Tetragonal MoAuNi2Pd2 from first principles

This crystal was built from MoPtNi4 (F-43m) by replacing Pt by Au, then making a 2 + 2 superlattice of Ni and Pd (001) planes.

Our DFT code relaxed the cell in PBEsol, with our DFT code's soft PAW datasets, plane waves to 420 eV, Gaussian smearing of 0.1 eV. That geometry also served for the hybrid HSE06 (our DFT code) and rMS-RPBEl (VASP). A copy was also relaxed with the machine-learned potential SevenNet-l3i5.

Computing times, on virtual CPUs of a shared AMD EPYC server
Method | k-points | One run
PBEsol (our DFT code) | 6×6×5 | 2.2 min on 1 CPU
rMS-RPBEl (VASP) | 6×6×5 | not given
r2SCAN (VASP) | 6×6×5 | not given
HSE06 (our DFT code) | 6×6×5 | 3.4 min on 16 CPUs
HISS (our DFT code) | 6×6×5 | 3.8 min on 16 CPUs
SevenNet-l3i5 | n/a | under 1 s on 1 CPU
One run is the wall time to compute the 12-atom cell from scratch, at fixed geometry with those k-points, plus any analysis of its bands, orbitals and charges, which differs between methods.

A machine-learned potential finds that this structure, once disturbed, distorts and gains at least 95 meV per atom. HSE06 tends to make a metal's bands too wide and its moments too large, so a GGA is often nearer to measurement. rMS-RPBEl is a regularised meta-GGA “made simple”, meant for molecules on metals. The density of states is a broadened average over interpolated bands, and can be 20% or more from the value at the Fermi level itself. The spins were started parallel, and another order may lie lower.

Tetragonal, P-4m2 (No. 115), with a = 4.922 Å, c = 6.847 Å
Pd 4j (0, 0.252, 0.361)
Ni 4k (0.253, 1/2, 0.113)
Mo 1a (0, 0, 0), 1c (1/2, 1/2, 1/2)
Au 2g (1/2, 0, 0.237)

At 0 K, SevenNet-l3i5 finds it unstable, with imaginary vibration at the zone centre (down to 63i cm⁻¹). In PBEsol it is unstable against its elements.

Method | Formation energy (eV/atom) | Spin moment per atom (μB) | Volume per atom (Å³) | Density of states within 0.4 eV of E_F (states/eV per atom)
PBEsol | 0.175 | 0.06 | 13.82 | 1.29
HSE06 | n/a | 0.51 | n/a | 0.43
SevenNet-l3i5 | 0.093 | n/a | 14.40 | n/a
rMS-RPBEl | n/a | 0.28 | n/a | 1.01

It has no band gap in PBEsol, and the states at the Fermi level are mainly Ni d and Mo d. It has none in HSE06 or HISS either.